Relaxed structures: BaRu2BP

Films of BaRu2BP with (100) faces were cut to different thicknesses. Each has the bulk's composition, and bare surfaces. The in-plane lattice was held at the bulk's, and all atoms relaxed.

BaRu2BP (I4mm), relaxed in PBEsol:
{"group": "I4mm", "cell": {"a": 4.012, "c": 11.327}, "sites": [["B", "2a", 0, 0, 0.6826], ["Ba", "2a", 0, 0, 0.0002], ["P", "2a", 0, 0, 0.3366], ["Ru", "4b", 0, 0.5, 0.2412]]}

The (100) surface of BaRu2BP (I4mm), 4.0 Å film, relaxed in PBEsol:
10
Lattice="11.3274 0 0 0 4.0118 0 0 0 15.006" pbc="T T F"
P 9.189 2.006 6.026
Ru 8.276 0 6.304
B 2.365 2.006 6.748
Ru 2.922 0 6.829
Ba 5.587 2.006 7.172
Ba 11.25 0 7.833
Ru 8.586 2.006 8.177
B 8.028 0 8.258
Ru 2.612 2.006 8.702
P 3.525 0 8.979

The (100) surface of BaRu2BP (I4mm), 4.0 Å film, relaxed in r2SCAN:
10
Lattice="11.5491 0 0 0 4.0378 0 0 0 15.006" pbc="T T F"
P 9.323 2.019 6.043
Ru 8.436 0 6.334
B 2.439 2.019 6.72
Ru 2.984 0 6.798
Ba 5.711 2.019 7.229
Ba 11.485 0 7.777
Ru 8.758 2.019 8.208
B 8.214 0 8.286
Ru 2.661 2.019 8.672
P 3.548 0 8.963

The (100) surface of BaRu2BP (I4mm), 6.0 Å film, relaxed in PBEsol:
15
Lattice="11.3274 0 0 0 4.0118 0 0 0 17.012" pbc="T T F"
Ba 5.62 2.006 6.308
P 9.288 2.006 6.461
Ru 2.826 0 6.586
Ru 8.287 0 6.594
B 2.221 2.006 6.624
P 3.999 0 8.506
B 7.591 0 8.506
Ba 11.31 0 8.506
Ru 2.966 2.006 8.506
Ru 8.327 2.006 8.506
Ru 2.826 0 10.426
Ru 8.287 0 10.418
B 2.221 2.006 10.388
P 9.288 2.006 10.55
Ba 5.62 2.006 10.704

The (100) surface of BaRu2BP (I4mm), 6.0 Å film, relaxed in r2SCAN:
15
Lattice="11.5491 0 0 0 4.0378 0 0 0 17.012" pbc="T T F"
Ba 5.719 2.019 6.301
P 9.46 2.019 6.458
Ru 2.864 0 6.576
Ru 8.468 0 6.586
B 2.283 2.019 6.607
P 4.016 0 8.506
B 7.791 0 8.506
Ba 11.543 0 8.506
Ru 3.004 2.019 8.506
Ru 8.509 2.019 8.506
Ru 2.864 0 10.436
Ru 8.468 0 10.426
B 2.283 2.019 10.405
P 9.46 2.019 10.554
Ba 5.719 2.019 10.711

The (100) surface of BaRu2BP (I4mm), 8.0 Å film, relaxed in PBEsol:
20
Lattice="11.3274 0 0 0 4.0118 0 0 0 19.0179" pbc="T T F"
Ba 5.574 2.006 6.42
P 9.189 2.006 6.351
Ru 2.859 0 6.644
Ru 8.219 0 6.556
B 2.305 2.006 6.666
Ba 0.016 0 8.119
B 7.659 0 8.501
Ru 8.378 2.006 8.482
P 3.939 0 8.628
Ru 2.874 2.006 8.602
Ru 8.537 0 10.416
P 9.603 2.006 10.39
Ru 2.714 0 10.536
B 1.996 2.006 10.517
Ba 5.679 2.006 10.899
B 7.969 0 12.352
Ru 8.522 2.006 12.373
Ru 2.555 2.006 12.462
Ba 11.238 0 12.598
P 3.525 0 12.667

The (100) surface of BaRu2BP (I4mm), 8.0 Å film, relaxed in r2SCAN:
20
Lattice="11.5491 0 0 0 4.0378 0 0 0 19.0179" pbc="T T F"
P 9.351 2.019 6.329
Ba 5.682 2.019 6.418
Ru 8.391 0 6.536
Ru 2.898 0 6.637
B 2.355 2.019 6.659
Ba 0.015 0 8.087
B 7.853 0 8.486
Ru 8.555 2.019 8.468
P 3.981 0 8.623
Ru 2.928 2.019 8.595
Ru 8.703 0 10.423
P 9.755 2.019 10.395
B 2.079 2.019 10.531
Ru 2.78 0 10.55
Ba 5.79 2.019 10.931
B 8.129 0 12.359
Ru 8.673 2.019 12.381
Ru 2.617 2.019 12.482
Ba 11.456 0 12.6
P 3.577 0 12.689
